Crystal record: Ta3Ti3Ge2 (R32)

This crystal was built from Nb3Ge (Pm-3n) by replacing Nb by Ti, then making a 1 + 1 superlattice of Ti and Ta (111) planes.

How was it computed?
We optimised the atoms and lattice with plane-wave r2SCAN in VASP, keeping the symmetry. For comparison we relaxed it with PBEsol (VASP) and the machine-learned potential PET-MAD-S 1.6.

Computing times, on virtual CPUs of a shared AMD EPYC server
Method | k-points | One run
r2SCAN (VASP) | 8×8×8 | not given
r2SCAN (GPAW) | 8×8×8 | 4.3 min on 8 CPUs
PBEsol (VASP) | 8×8×8 | not given
SCAN+rVV10 (VASP) | 8×8×8 | not given
PET-MAD-S 1.6 | n/a | under 1 s on 1 CPU
PBEsol+DMFT (w2dynamics) | 8×8×8 | not given
One run is the wall time to compute the 8-atom cell from scratch, at fixed geometry with those k-points, plus any analysis of its bands, orbitals and charges, which differs between methods. DMFT's k-points and times are for primitive cells, which can have fewer atoms, and one run covers its bands and all the iterations of its loop.

The density of states is a broadened average over interpolated bands, and can be 20% or more from the value at the Fermi level itself.

Where are the atoms?
The crystal is trigonal (R32). Its primitive cell in extended XYZ format, in Å:
8
Lattice="0 -4.1586 2.9368 -3.6014 -2.0793 -2.9368 3.6014 -2.0793 -2.9368" pbc="T T T"
Ge 0 -4.159 2.918
Ge 0 -4.159 -1.45
Ta 0.888 -2.62 -3.671
Ta -1.777 -4.159 -3.671
Ta 0.888 -5.697 -3.671
Ti -0.919 -1.592 -2.203
Ti -1.763 -6.238 -2.203
Ti 2.682 -4.646 -2.203

What does the calculation predict?
Property | r2SCAN | PBEsol | PET-MAD-S 1.6
Formation energy (eV/atom) | −0.309 | −0.330 | −0.343
Volume per atom (Å³) | 16.49 | 16.10 | 16.34
Bulk modulus (GPa) | n/a | n/a | 134
Density of states within 0.4 eV of E_F (states/eV per atom) | 1.15 | 1.22 | n/a

It has no band gap in r2SCAN, and the states at the Fermi level are mainly Ti d and Ta d. Dynamical mean-field theory (PBEsol+DMFT in w2dynamics; U = 3.7 eV and J = 0.57 eV on Ti d) describes the paramagnet at 600 K. Such results depend on U and J. The paramagnet is a Fermi liquid. It has a mass enhancement of 1.1 and no large unscreened d moment.

What is known of its stability?
At 0 K, PET-MAD-S 1.6 finds no imaginary vibration in a supercell of 64 atoms.